Monoclinic Ru4CoNi5 from first principles

This crystal was derived from Ru2Co3 (R-3m; itself made from Co by substitution) by replacing 83.3% of the Co by Ni in an ordered pattern.

The geometry is from PBEsol (420 eV cutoff) under symmetry constraints. Values from the hybrid HSEsol and the machine-learned potential MACE-MPA-0 follow a separate relaxation.

Computing times, on virtual CPUs of a shared AMD EPYC server
Method | k-points | One run
PBEsol | 12×7×3 | 98 s on 1 CPU
r2SCAN | 12×7×3 | 72 s on 2 CPUs
HSEsol | 11×7×3 | 97 s on 12 CPUs
MACE-MPA-0 | n/a | under 1 s on 1 CPU
PBEsol+DMFT (w2dynamics) | 14×8×4 | not given
One run is the wall time to compute the 10-atom cell from scratch, at fixed geometry with those k-points, plus any analysis of its bands, orbitals and charges, which differs between methods. DMFT's k-points and times are for primitive cells, which can have fewer atoms, and one run covers its bands and all the iterations of its loop.

HSEsol tends to make a metal's bands too wide and its moments too large, so a GGA is often nearer to measurement. HSEsol is HSE06's screened hybrid on PBEsol in place of PBE. The density of states is a broadened average over interpolated bands, and can be 20% or more from the value at the Fermi level itself. Bulk Ru4CoNi5 was computed with parallel spins. At its relaxed geometry under PBEsol, the lower of two antiparallel starts ends within 15 meV per magnetic atom, so the true order is left open.

{"space_group": "P2/m (No. 10)", "abc_angstrom": [4.486, 2.583, 10.333], "angles": [90, 98.42, 90], "sites": [["Ni", "2m", 0.3968, 0, 0.1902], ["Ni", "2n", 0.1055, 0.5, 0.8099], ["Ni", "1a", 0, 0, 0], ["Co", "1e", 0.5, 0.5, 0], ["Ru", "2n", 0.2989, 0.5, 0.3969], ["Ru", "2m", 0.2009, 0, 0.6055]]}

At 0 K, PBEsol finds no imaginary vibration at the zone centre. In PBEsol it is unstable against its elements.

Formation energy (eV/atom): PBEsol gives 0.143, MACE-MPA-0 gives 0.137
Spin moment per atom (μB): PBEsol gives 0.40, HSEsol gives 0.74
Volume per atom (Å³): PBEsol gives 11.85, MACE-MPA-0 gives 12.36
Bulk modulus (GPa): PBEsol gives 259, MACE-MPA-0 gives 239
Density of states within 0.4 eV of E_F (states/eV per atom): PBEsol gives 1.38, HSEsol gives 0.51

It has no band gap in PBEsol, and the states at the Fermi level are mainly Ni d and Ru d. It has none in HSEsol either. Dynamical mean-field theory (PBEsol+DMFT in w2dynamics; U = 7.3 eV and J = 0.88 eV on Co d; U = 8.5 eV and J = 0.93 eV on Ni d; U = 4.7 eV and J = 0.62 eV on Ru d) describes the paramagnet at 600 K. Such results depend on U and J. The paramagnet is a metal whose quasiparticles are damped, so its mass enhancement is rough. It has a mass enhancement of 2.5 and unscreened d moments of up to 1.4 μB.